Crystal record: Sr2Mg2CdAgSn4 (C222)

Sr2Mg2CdAgSn4 was built from SrMgAgSn2 (I-4m2) by replacing 50% of the Ag by Cd in an ordered pattern.

How was it computed?
The geometry is from PBEsol (our DFT code, 420 eV cutoff) under symmetry constraints. Values from the hybrid HSE06 (our DFT code), the machine-learned potential PET-MAD-S 1.6 and MS-PBEl (VASP) follow a separate relaxation.

Computing times, on virtual CPUs of a shared AMD EPYC server
Method | k-points | One run
PBEsol (our DFT code) | 6×5×6 | 1.7 min on 1 CPU
MS-PBEl (VASP) | 6×5×6 | not given
r2SCAN (our DFT code) | 6×5×6 | 2.2 min on 1 CPU
HSE06 (our DFT code) | 6×5×6 | 3.9 min on 12 CPUs
PET-MAD-S 1.6 | n/a | under 1 s on 1 CPU
One run is the wall time to compute the 10-atom cell from scratch, at fixed geometry with those k-points, plus any analysis of its bands, orbitals and charges, which differs between methods.

HSE06 tends to make a metal's bands too wide and its moments too large, so a GGA is often nearer to measurement. MS-PBEl is a meta-GGA “made simple”, meant for molecules on metals. The density of states is a broadened average over interpolated bands, and can be 20% or more from the value at the Fermi level itself.

Where are the atoms?
The crystal is orthorhombic (C222). Its primitive cell in fractional coordinates:
a, b, c = 6.582, 6.586, 6.954 Å; α, β, γ = 90°, 118.24°, 90°
Mg 0 0.25 0.5
Mg 0.5 0.75 0.5
Sr 0 0.0005 0
Sr 0.5 0.4995 0
Cd 0.5 0.25 0.5
Ag 0 0.75 0.5
Sn 0.6207 0.9947 0.2301
Sn 0.1094 0.5053 0.2301
Sn 0.8906 0.5053 0.7699
Sn 0.3793 0.9947 0.7699

What does the calculation predict?
Property | PBEsol | HSE06 | PET-MAD-S 1.6 | MS-PBEl
Formation energy (eV/atom) | −0.441 | −0.442 | −0.477 | −0.449
Volume per atom (Å³) | 26.55 | 27.46 | 27.23 | 27.55
Bulk modulus (GPa) | 47 | 45 | 45 | n/a
Density of states within 0.4 eV of E_F (states/eV per atom) | 0.29 | 0.20 | n/a | 0.27
Shear modulus (GPa) | 20 | 25 | 25 | n/a
Debye temperature from elasticity (K) | 209 | 231 | 231 | n/a

It has no band gap in PBEsol. It has none in HSE06 either.

What is known of its stability?
At 0 K, PBEsol finds no imaginary vibration at the zone centre. Its PBEsol energy of mixing from SrMgAgSn2 and SrMgCdSn2 in the I-4m2 structure is −5 meV/atom.